Relaxed structures: Ge2Sb2Te5

In Ge2Sb2Te5, every Te atom was replaced by S or Se. Each began in the structure of Ge2Sb2Te5, and the atoms and the lattice relaxed within its symmetry.

Ge2Sb2Te5 (Cm), relaxed in WC (SIESTA):
{"group": "Cm", "cell": {"a": 13.479, "b": 6.069, "c": 9.508, "beta": 134.62}, "sites": [["Ge", "2a", 0.0845, 0, 0.3619], ["Ge", "2a", 0.4851, 0, 0.9843], ["Sb", "2a", 0.1869, 0.5, 0.8013], ["Sb", "2a", 0.3167, 0, 0.2129], ["Te", "2a", 0.0026, 0, 0.0009], ["Te", "2a", 0.1113, 0.5, 0.4055], ["Te", "2a", 0.2051, 0, 0.802], ["Te", "2a", 0.3092, 0.5, 0.2205], ["Te", "2a", 0.3987, 0, 0.6108]]}

Ge2Sb2S5 (Cm), unstable to distortion according to a learned potential, relaxed in WC (SIESTA):
{"group": "Cm", "cell": {"a": 12.261, "b": 5.451, "c": 8.658, "beta": 134.43}, "sites": [["Ge", "2a", 0.0924, 0, 0.3752], ["Ge", "2a", 0.486, 0, 0.9838], ["S", "2a", 0.0056, 0, 0.0174], ["S", "2a", 0.0928, 0.5, 0.3889], ["S", "2a", 0.215, 0, 0.813], ["S", "2a", 0.3073, 0.5, 0.2003], ["S", "2a", 0.406, 0, 0.6118], ["Sb", "2a", 0.1858, 0.5, 0.7893], ["Sb", "2a", 0.3091, 0, 0.2203]]}

Ge2Sb2Se5 (Cm), relaxed in r2SCAN (VASP):
{"group": "Cm", "cell": {"a": 13.022, "b": 5.707, "c": 9.222, "beta": 134.76}, "sites": [["Ge", "2a", 0.2243, 0.5, 0.8055], ["Ge", "2a", 0.4745, 0, 0.9536], ["Sb", "2a", 0.0824, 0, 0.3975], ["Sb", "2a", 0.3893, 0.5, 0.5757], ["Se", "2a", 0.1175, 0.5, 0.4285], ["Se", "2a", 0.2093, 0, 0.7994], ["Se", "2a", 0.3085, 0.5, 0.2218], ["Se", "2a", 0.4042, 0, 0.6183], ["Se", "2a", 0.4899, 0.5, 0.9998]]}

Ge2Sb2Se5 (Cm), relaxed in WC (SIESTA):
{"group": "Cm", "cell": {"a": 12.774, "b": 5.714, "c": 9.019, "beta": 134.46}, "sites": [["Ge", "2a", 0.0896, 0, 0.3692], ["Ge", "2a", 0.4851, 0, 0.9845], ["Sb", "2a", 0.1854, 0.5, 0.7926], ["Sb", "2a", 0.3123, 0, 0.2195], ["Se", "2a", 0.0049, 0, 0.0094], ["Se", "2a", 0.1008, 0.5, 0.3961], ["Se", "2a", 0.2103, 0, 0.8091], ["Se", "2a", 0.308, 0.5, 0.2078], ["Se", "2a", 0.4037, 0, 0.6119]]}
